Relaxed structures: Ni2AsBi

Films of Ni2AsBi with (11-20) faces were cut to different thicknesses. Each has the bulk's composition, and bare surfaces. Indices refer to the conventional cell of the ordered crystal (P-6m2). The in-plane lattice was held at the bulk's, and all atoms relaxed.

Ni2AsBi (P-6m2), relaxed in PBEsol (VASP):
{"group": "P-6m2", "cell": {"a": 3.806, "c": 5.23}, "sites": [["As", "1a", 0, 0, 0], ["Bi", "1d", "1/3", "2/3", 0.5], ["Ni", "2i", "2/3", "1/3", 0.2264]]}

The (11-20) surface of Ni2AsBi (P-6m2), 5.7 Å film, relaxed in PBEsol (VASP):
12
Lattice="5.2273 0 0 0 6.5948 0 0 0 16.8078" pbc="T T F"
Bi 2.614 1.088 6.27
As 0 3.401 6.697
Ni 1.198 5.516 6.776
Ni 4.03 5.516 6.776
As 0 0.083 8.404
Ni 1.224 2.103 8.404
Ni 4.003 2.103 8.404
Bi 2.614 4.236 8.404
Ni 1.198 5.516 10.032
Ni 4.03 5.516 10.032
As 0 3.401 10.111
Bi 2.614 1.088 10.538
